Relaxed structures: LuLa4Sc3Si4

A uniaxial stress strained LuLa4Sc3Si4 along [001]. Positive strain is tensile. Indices refer to the conventional cell of the ordered crystal (C2/m). On the tetragonal axes of the simpler crystal in which Sc and Lu aren't told apart, [001] is of the type <110>. The atoms and the rest of the lattice relaxed, so that the only stress is the imposed one.

LuLa4Sc3Si4 (C2/m), -1% uniaxial strain along [001], relaxed in PBEsol (VASP):
{"group": "C2/m", "cell": {"a": 6.105, "b": 15.987, "c": 6.038, "beta": 90.61}, "sites": [["La", "8j", 0.2499, 0.3221, 0.7493], ["Lu", "2d", 0, 0.5, 0.5], ["Sc", "2a", 0, 0, 0], ["Sc", "2b", 0, 0.5, 0], ["Sc", "2c", 0, 0, 0.5], ["Si", "8j", 0.2459, 0.1197, 0.7544]]}

LuLa4Sc3Si4 (C2/m), -0.5% uniaxial strain along [001], relaxed in PBEsol (VASP):
{"group": "C2/m", "cell": {"a": 6.101, "b": 15.967, "c": 6.068, "beta": 90.61}, "sites": [["La", "8j", 0.2499, 0.3222, 0.7493], ["Lu", "2d", 0, 0.5, 0.5], ["Sc", "2a", 0, 0, 0], ["Sc", "2b", 0, 0.5, 0], ["Sc", "2c", 0, 0, 0.5], ["Si", "8j", 0.246, 0.1197, 0.7545]]}

LuLa4Sc3Si4 (C2/m), +0.5% uniaxial strain along [001], relaxed in PBEsol (VASP):
{"group": "C2/m", "cell": {"a": 6.093, "b": 15.927, "c": 6.129, "beta": 90.61}, "sites": [["La", "8j", 0.2499, 0.3224, 0.7494], ["Lu", "2d", 0, 0.5, 0.5], ["Sc", "2a", 0, 0, 0], ["Sc", "2b", 0, 0.5, 0], ["Sc", "2c", 0, 0, 0.5], ["Si", "8j", 0.2462, 0.1198, 0.7548]]}

LuLa4Sc3Si4 (C2/m), +1% uniaxial strain along [001], relaxed in PBEsol (VASP):
{"group": "C2/m", "cell": {"a": 6.09, "b": 15.908, "c": 6.16, "beta": 90.6}, "sites": [["La", "8j", 0.2499, 0.3225, 0.7495], ["Lu", "2d", 0, 0.5, 0.5], ["Sc", "2a", 0, 0, 0], ["Sc", "2b", 0, 0.5, 0], ["Sc", "2c", 0, 0, 0.5], ["Si", "8j", 0.2463, 0.1199, 0.7549]]}

LuLa4Sc3Si4 (C2/m), +1% uniaxial strain along [001], other dimensions held, relaxed in PBEsol (VASP):
{"group": "C2/m", "cell": {"a": 6.097, "b": 15.947, "c": 6.16, "beta": 90.62}, "sites": [["La", "8j", 0.25, 0.3226, 0.7495], ["Lu", "2d", 0, 0.5, 0.5], ["Sc", "2a", 0, 0, 0], ["Sc", "2b", 0, 0.5, 0], ["Sc", "2c", 0, 0, 0.5], ["Si", "8j", 0.2463, 0.1198, 0.7548]]}
